Relaxed structures: InCdBr3

Films of InCdBr3 were cut with (001) or (010) faces. Each has the bulk's composition, and bare surfaces. The in-plane lattice was held at the bulk's, and all atoms relaxed.

InCdBr3 (Pnma), relaxed in PBEsol:
{"group": "Pnma", "cell": {"a": 9.396, "b": 4.07, "c": 15.147}, "sites": [["Br", "4c", 0.0214, 0.25, 0.1057], ["Br", "4c", 0.1627, 0.25, 0.5079], ["Br", "4c", 0.2124, 0.75, 0.2843], ["Cd", "4c", 0.1682, 0.25, 0.945], ["In", "4c", 0.0415, 0.75, 0.677]]}

The (001) surface of InCdBr3 (Pnma), 15.1 Å film, relaxed in PBEsol:
20
Lattice="9.3954 0 0 0 4.071 0 0 0 27.1054" pbc="T T F"
Br 2.832 1.018 6.535
In 4.922 3.053 7.336
Br 9.139 3.053 8.125
Cd 1.497 1.018 8.837
Br 6.222 1.018 9.717
Br 3.138 3.053 9.844
Cd 7.872 3.053 10.59
Br 0.252 1.018 11.348
In 4.358 1.018 12.465
Br 6.744 3.053 13.034
Br 2.046 3.053 14.071
In 9.055 1.018 14.64
Br 4.95 1.018 15.758
Cd 3.174 3.053 16.515
Br 7.836 3.053 17.261
Br 1.524 1.018 17.389
Cd 6.195 1.018 18.268
Br 4.441 3.053 18.98
In 0.224 3.053 19.769
Br 7.53 1.018 20.571

The (001) surface of InCdBr3 (Pnma), 15.1 Å film, relaxed in r2SCAN:
20
Lattice="9.7132 0 0 0 4.1181 0 0 0 27.1054" pbc="T T F"
Br 2.829 1.03 6.402
In 4.937 3.089 7.137
Br 9.469 3.089 8.033
Cd 1.526 1.03 8.764
Br 6.481 1.03 9.624
Br 3.22 3.089 9.701
Cd 8.154 3.089 10.488
Br 0.245 1.03 11.27
In 4.704 1.03 12.391
Br 7.002 3.089 12.95
Br 2.145 3.089 14.155
In 9.561 1.03 14.714
Br 5.101 1.03 15.836
Cd 3.298 3.089 16.617
Br 8.076 3.089 17.404
Br 1.624 1.03 17.481
Cd 6.383 1.03 18.341
Br 4.612 3.089 19.073
In 0.08 3.089 19.968
Br 7.685 1.03 20.704

The (010) surface of InCdBr3 (Pnma), 8.1 Å film, relaxed in PBEsol:
40
Lattice="15.1433 0 0 0 9.3954 0 0 0 19.1071" pbc="T T F"
Br 0.758 0.718 4.93
Br 6.814 5.416 4.93
Br 8.148 1.09 5.055
Br 14.567 5.788 5.055
In 2.162 4.083 5.594
In 5.41 8.781 5.594
Cd 6.876 3.069 6.123
Cd 0.696 7.767 6.123
Br 12.091 2.565 6.471
Br 10.624 7.263 6.471
Br 4.57 2.134 6.779
Br 3.002 6.832 6.779
Cd 14.401 1.572 6.954
Cd 8.314 6.269 6.954
In 9.722 0.645 7.639
In 12.993 5.342 7.639
Br 0.655 3.439 8.106
Br 8.453 3.896 8.09
Br 6.917 8.137 8.106
Br 14.262 8.593 8.09
Br 0.882 0.802 11.017
Br 8.227 1.259 11.001
Br 6.69 5.5 11.017
Br 14.488 5.957 11.001
In 2.15 4.053 11.468
In 5.421 8.751 11.468
Cd 6.829 3.126 12.153
Cd 0.742 7.824 12.153
Br 12.141 2.564 12.328
Br 10.574 7.261 12.328
Br 4.519 2.132 12.636
Br 3.052 6.83 12.636
Cd 14.448 1.629 12.984
Cd 8.267 6.326 12.984
In 9.733 0.615 13.513
In 12.981 5.312 13.513
Br 0.576 3.607 14.052
Br 6.995 8.305 14.052
Br 8.33 3.98 14.177
Br 14.385 8.677 14.177
